Hexagonal Mg3PdAl3Sn2 from first principles

Mg3PdAl3Sn2 was modelled from Mg3PdAl3Ge2 (P-62m) by replacing Ge by Sn.

Method
r2SCAN: meta-GGA DFT (our DFT code), gave the structure
HSE06: hybrid DFT (our DFT code), relaxed for itself
PBEsol: plane-wave DFT (our DFT code), relaxed for itself
MACE-MPA-0: machine-learned potential, relaxed for itself

Computing times, on virtual CPUs of a shared AMD EPYC server
Method | k-points | One run
r2SCAN (our DFT code) | 6×6×9 | 54 s on 1 CPU
PBEsol (our DFT code) | 6×6×9 | 36 s on 1 CPU
TPSS (VASP) | 6×6×9 | not given
HSE06 (our DFT code) | 6×6×9 | 64 s on 8 CPUs
MACE-MPA-0 | n/a | under 1 s on 1 CPU
One run is the wall time to compute the 9-atom cell from scratch, at fixed geometry with those k-points, plus any analysis of its bands, orbitals and charges, which differs between methods.

r2SCAN: This metal's shear constants change too much with the k-mesh or smearing to give. HSE06 tends to make a metal's bands too wide and its moments too large, so a GGA is often nearer to measurement. The density of states is a broadened average over interpolated bands, and can be 20% or more from the value at the Fermi level itself.

Structure
The crystal is hexagonal (P-62m). Its primitive cell in extended XYZ format, in Å:
9
Lattice="7.1337 0 0 -3.5669 6.178 0 0 0 4.0771" pbc="T T T"
Mg -2.227 3.858 0
Mg 4.454 0 0
Mg 1.34 2.32 0
Al -0.815 1.412 2.039
Al 1.63 0 2.039
Al 2.752 4.766 2.039
Sn 3.567 2.059 2.039
Sn 0 4.119 2.039
Pd 0 0 0

Properties
Property | Method and value
Formation energy (eV/atom) | r2SCAN gives −0.290, HSE06 gives −0.332, PBEsol gives −0.307, MACE-MPA-0 gives −0.265
Volume per atom (Å³) | r2SCAN gives 19.97, HSE06 gives 19.97, PBEsol gives 19.78, MACE-MPA-0 gives 20.55
Bulk modulus (GPa) | r2SCAN gives 68, HSE06 gives 68, PBEsol gives 67, MACE-MPA-0 gives 57
Density of states within 0.4 eV of E_F (states/eV per atom) | r2SCAN gives 0.22, HSE06 gives 0.21, PBEsol gives 0.28

It has no band gap in r2SCAN. It has none in HSE06 either.

Stability
At 0 K, PBEsol finds no imaginary vibration at the zone centre, though MACE-MPA-0 finds a vibration that is very soft or unstable.